Y2PtCu (Amm2)

Y2PtCu was modelled from La2PdCu (Amm2) by replacing Pd by Pt, then replacing La by Y.

How was it computed?
PBEsol: plane-wave DFT (VASP), gave the structure
HSE06: hybrid DFT (our DFT code), at the PBEsol geometry
PET-OMat-S: machine-learned potential, relaxed for itself
r2SCAN: meta-GGA DFT (VASP), relaxed for itself

Computing times, on virtual CPUs of a shared AMD EPYC server
Method | k-points | One run
PBEsol (VASP) | 9×10×10 | not given
r2SCAN (VASP) | 9×10×10 | not given
r2SCAN+SOC (VASP) | 9×10×10 | not given
HSE06 (our DFT code) | 7×8×8 | 4.7 min on 4 CPUs
HISS (our DFT code) | 7×8×8 | 4.9 min on 4 CPUs
PET-OMat-S | n/a | under 1 s on 1 CPU
One run is the wall time to compute the 4-atom cell from scratch, at fixed geometry with those k-points, plus any analysis of its bands, orbitals and charges, which differs between methods.

The Fermi velocity is from interpolated bands, which at times puts it 10 to 20% too low. HSE06 tends to make a metal's bands too wide and its moments too large, so a GGA is often nearer to measurement. The density of states is a broadened average over interpolated bands, and can be 20% or more from the value at the Fermi level itself.

Where are the atoms?
The crystal is orthorhombic (Amm2). Its primitive cell in JSON:
{"lattice_angstrom": [[0.0, 0.0, -4.3721], [1.8808, -5.152, 0.0], [-1.8808, -5.152, 0.0]], "species": ["Cu", "Pt", "Y", "Y"], "fractional": [[0.5, 0.44, 0.44], [0.0, 0.2867, 0.2867], [0.0, 0.0034, 0.0034], [0.5, 0.7246, 0.7246]]}

What is known of its stability?
At 0 K, PBEsol in our DFT code finds no imaginary vibration at the zone centre.

What does the calculation predict?
Property | Method and value
Formation energy (eV/atom) | PBEsol gives −0.769, PET-OMat-S gives −0.807, r2SCAN gives −0.853
Volume per atom (Å³) | PBEsol gives 21.18, PET-OMat-S gives 22.05, r2SCAN gives 21.90
Bulk modulus (GPa) | PET-OMat-S gives 83
Density of states at E_F (states/eV per atom) | PBEsol gives 0.62, HSE06 gives 0.48, r2SCAN gives 0.59
Shear modulus (GPa) | PET-OMat-S gives 26
Debye temperature from elasticity (K) | PET-OMat-S gives 212
Highest phonon at Γ (cm⁻¹) | PET-OMat-S gives 167
Mean Fermi velocity (10⁵ m/s) | PBEsol gives 4.2, HSE06 gives 5.1, r2SCAN gives 4.4

It has no band gap in PBEsol. It has none in HSE06 or HISS either.